Relaxed structures: Ba2CaTaO6

In Ba2CaTaO6, one Ca atom in 4 was replaced by Na or K. All runs used one cell of 40 atoms, in which the atoms and the lattice relaxed.

Ba2CaTaO6 (C2/m), relaxed in HSE06:
{"group": "C2/m", "cell": {"a": 10.403, "b": 5.993, "c": 6.04, "beta": 125.35}, "sites": [["Ba", "4i", 0.2494, 0, 0.7471], ["Ca", "2a", 0, 0, 0], ["O", "4i", 0.2309, 0.5, 0.7819], ["O", "8j", 0.0267, 0.2671, 0.2967], ["Ta", "2d", 0, 0.5, 0.5]]}

Na substituting for Ca in Ba2CaTaO6 (C2/m), 1 in 4, relaxed in r2SCAN:
{"group": "C2/m", "cell": {"a": 12.078, "b": 11.975, "c": 10.402, "beta": 125.35}, "sites": [["Ba", "4i", 0.1224, 0, 0.755], ["Ba", "4i", 0.1345, 0.5, 0.7552], ["Ba", "8j", 0.1234, 0.2437, 0.2454], ["Ca", "2b", 0, 0.5, 0], ["Ca", "4h", 0, 0.25, 0.5], ["Na", "2a", 0, 0, 0], ["O", "4i", 0.1051, 0.5, 0.2661], ["O", "4i", 0.1152, 0, 0.2727], ["O", "8j", 0.1109, 0.2514, 0.7681], ["O", "8j", 0.1457, 0.1336, 0.0211], ["O", "8j", 0.1473, 0.1163, 0.5257], ["O", "8j", 0.1476, 0.3664, 0.0264], ["O", "8j", 0.1478, 0.3829, 0.5258], ["Ta", "4e", 0.25, 0.25, 0], ["Ta", "4i", 0.2462, 0.5, 0.4934]]}

Na substituting for Ca in Ba2CaTaO6 (C2/m), 1 in 4, relaxed in PBEsol:
{"group": "C2/m", "cell": {"a": 12.043, "b": 11.846, "c": 10.317, "beta": 125.28}, "sites": [["Ba", "4i", 0.1248, 0, 0.7558], ["Ba", "4i", 0.1343, 0.5, 0.7547], ["Ba", "8j", 0.1247, 0.2436, 0.2461], ["Ca", "2b", 0, 0.5, 0], ["Ca", "4h", 0, 0.2499, 0.5], ["Na", "2a", 0, 0, 0], ["O", "4i", 0.0975, 0.5, 0.2658], ["O", "4i", 0.107, 0, 0.2741], ["O", "8j", 0.1031, 0.25, 0.7683], ["O", "8j", 0.1517, 0.367, 0.0346], ["O", "8j", 0.1518, 0.1327, 0.0319], ["O", "8j", 0.1523, 0.3824, 0.5345], ["O", "8j", 0.1532, 0.1174, 0.5365], ["Ta", "4e", 0.25, 0.25, 0], ["Ta", "4i", 0.2459, 0.5, 0.4928]]}

Na substituting for Ca in Ba2CaTaO6 (C2/m), 1 in 4, relaxed in HSE06 (doubtful: the cells may differ in a second way, such as a distortion that only some of them made, so their differences needn't come from the stated change):
{"group": "C2/m", "cell": {"a": 12.155, "b": 11.95, "c": 10.316, "beta": 124.72}, "sites": [["Ba", "4i", 0.1332, 0, 0.751], ["Ba", "4i", 0.1369, 0.5, 0.7658], ["Ba", "8j", 0.1199, 0.2404, 0.245], ["Ca", "2b", 0, 0.5, 0], ["Ca", "4h", 0, 0.2505, 0.5], ["Na", "2a", 0, 0, 0], ["O", "4i", 0.1016, 0, 0.2797], ["O", "4i", 0.1146, 0.5, 0.2684], ["O", "8j", 0.111, 0.2386, 0.7688], ["O", "8j", 0.1435, 0.3678, 0.0156], ["O", "8j", 0.1456, 0.1155, 0.5165], ["O", "8j", 0.1526, 0.3835, 0.5378], ["O", "8j", 0.1539, 0.1349, 0.0381], ["Ta", "4e", 0.25, 0.25, 0], ["Ta", "4i", 0.2342, 0.5, 0.4925]]}

K substituting for Ca in Ba2CaTaO6 (C2/m), 1 in 4, relaxed in r2SCAN:
40
Lattice="-3.5013 -6.0136 5.0048 3.5249 -6.0224 -4.9991 6.923 6.0022 4.9921" pbc="T T T"
K 3.526 -6.018 -4.996
O 2.841 -4.445 -3.241
Ta 1.776 -9.026 -2.485
Ta 1.758 -3.008 -2.495
Ba 3.5 -6.071 -1.23
O 3.121 -2.826 -1.029
Ca 5.225 -2.985 0.004
O 7.338 -2.844 1.028
O 2.272 0.089 1.045
O 2.01 -5.984 1.084
Ba 1.733 -9.103 1.295
Ba 1.748 -3.022 1.272
Ba 6.956 0.002 1.327
O -0.737 -7.7 1.412
O 4.458 -7.412 1.454
O 4.471 -4.62 1.492
O -0.845 -4.472 1.509
O 4.518 -1.422 1.561
O 4.547 1.419 1.596
O -0.563 -1.72 1.654
Ta 3.453 -6.028 2.449
Ta 3.486 -0.008 2.564
O 7.485 -4.315 3.328
O 2.397 -7.45 3.418
O 2.413 -4.609 3.452
O 7.791 -1.556 3.505
O 2.45 -1.408 3.503
O 2.48 1.382 3.563
O 7.675 1.669 3.601
Ba -0.008 -6.033 3.684
Ba 5.186 -3.024 3.73
Ba 5.202 3.068 3.727
O 4.922 -0.033 3.931
O 4.672 -6.066 3.96
O -0.406 -3.189 3.99
Ca 1.709 -3.042 5.007
Ca 6.929 -0.015 5.002
O 3.812 -3.198 6.037
Ba 3.432 0.046 6.239
O 4.071 -1.599 8.249

K substituting for Ca in Ba2CaTaO6 (C2/m), 1 in 4, relaxed in PBEsol:
40
Lattice="-3.4689 -5.9649 4.9804 3.4916 -5.9718 -4.973 6.868 5.9524 4.9726" pbc="T T T"
K 3.487 -5.977 -4.967
O 2.855 -4.431 -3.17
Ta 1.745 -2.984 -2.478
Ba 3.48 -6.063 -1.217
O 3.057 -2.768 -0.976
Ca 5.175 -2.954 0.004
O 2.027 -5.923 1.032
O 7.304 -2.833 0.985
O 2.276 0.11 1.006
Ba 1.718 -9.047 1.3
Ba 1.73 -3.028 1.289
Ba 6.89 0.016 1.339
O -0.68 -7.655 1.409
O 4.465 -7.338 1.446
O 4.466 -4.551 1.541
O -0.814 -4.463 1.542
O 4.527 -1.394 1.563
O 4.537 1.433 1.63
O -0.504 -1.711 1.68
Ta 3.427 -5.976 2.442
Ta 8.616 -3 2.493
Ta 3.453 -0.006 2.549
O 7.392 -4.266 3.33
O 2.34 -7.412 3.355
O 2.357 -4.585 3.434
O 7.689 -1.518 3.45
O 2.414 -1.428 3.45
O 2.413 1.36 3.542
O 7.562 1.674 3.583
Ba -0.008 -5.99 3.653
Ba 5.15 -2.956 3.708
Ba 5.16 3.061 3.684
O 4.605 -6.083 3.985
O -0.421 -3.146 4.004
O 4.851 -0.043 3.96
Ca 1.705 -3.023 4.987
Ca 6.873 -0.014 4.983
O 3.819 -3.204 5.972
Ba 3.398 0.084 6.21
O 4.01 -1.555 8.151
